Relaxed structures: Li

One point defect at a time was put into pure Li: Li vacancy; Li interstitial; C interstitial. The perfect cell has 54 atoms. Its lattice was held, and the atoms relaxed.

A neutral Li vacancy in Li (Im-3m), 54-atom cell, relaxed in PBE (GPAW):
{"group": "Pm-3m", "cell": {"a": 10.311}, "sites": [["Li", "1b", 0.5, 0.5, 0.5], ["Li", "6e", 0, 0, 0.3454], ["Li", "6f", 0.1653, 0.5, 0.5], ["Li", "8g", 0.1558, 0.1558, 0.1558], ["Li", "8g", 0.3289, 0.3289, 0.3289], ["Li", "12i", 0, 0.3308, 0.3308], ["Li", "12j", 0.1676, 0.1676, 0.5]]}

A neutral Li interstitial in Li (Im-3m), 54-atom cell, relaxed in PBE (GPAW):
{"group": "P-1", "cell": {"a": 10.311, "b": 10.311, "c": 10.311, "alpha": 90.0, "beta": 90.0, "gamma": 90.0}, "sites": [["Li", "1e", 0.5, 0.5, 0], ["Li", "2i", 0.0001, 0.6739, 0.173], ["Li", "2i", 0.001, 0.3311, 0.1683], ["Li", "2i", 0.0042, 0.0034, 0.842], ["Li", "2i", 0.0061, 0.3419, 0.5042], ["Li", "2i", 0.0497, 0.0743, 0.5797], ["Li", "2i", 0.16, 0.1592, 0.3332], ["Li", "2i", 0.1603, 0.5002, 0.9993], ["Li", "2i", 0.161, 0.829, 0.6579], ["Li", "2i", 0.1676, 0.8295, 0.0022], ["Li", "2i", 0.1678, 0.5036, 0.329], ["Li", "2i", 0.1709, 0.1719, 0.0006], ["Li", "2i", 0.1721, 0.5022, 0.6732], ["Li", "2i", 0.1827, 0.8295, 0.3326], ["Li", "2i", 0.2159, 0.207, 0.6988], ["Li", "2i", 0.3269, 0.9931, 0.8312], ["Li", "2i", 0.3294, 0.0056, 0.5051], ["Li", "2i", 0.3317, 0.0028, 0.1651], ["Li", "2i", 0.3325, 0.3351, 0.4888], ["Li", "2i", 0.3353, 0.6613, 0.1596], ["Li", "2i", 0.3363, 0.6626, 0.5028], ["Li", "2i", 0.3375, 0.334, 0.1702], ["Li", "2i", 0.3384, 0.6706, 0.8355], ["Li", "2i", 0.3476, 0.3515, 0.8567], ["Li", "2i", 0.4953, 0.4925, 0.667], ["Li", "2i", 0.4964, 0.8301, 0.3296], ["Li", "2i", 0.4976, 0.1612, 0.9949], ["Li", "2i", 0.4993, 0.8376, 0.6641]]}

A neutral C interstitial in Li (Im-3m), 54-atom cell, relaxed in PBE (GPAW):
{"group": "P-4m2", "cell": {"a": 10.311, "c": 10.311}, "sites": [["C", "1a", 0, 0, 0], ["Li", "2g", 0, 0.5, 0.0677], ["Li", "2g", 0, 0.5, 0.4419], ["Li", "2g", 0, 0.5, 0.7557], ["Li", "4j", 0, 0.1348, 0.8194], ["Li", "4j", 0, 0.1535, 0.4022], ["Li", "4j", 0, 0.19, 0.0682], ["Li", "4k", 0.3153, 0.5, 0.4363], ["Li", "4k", 0.3406, 0.5, 0.7255], ["Li", "4k", 0.3416, 0.5, 0.0931], ["Li", "8l", 0.1525, 0.3088, 0.5995], ["Li", "8l", 0.1583, 0.345, 0.2539], ["Li", "8l", 0.1853, 0.3416, 0.9092]]}
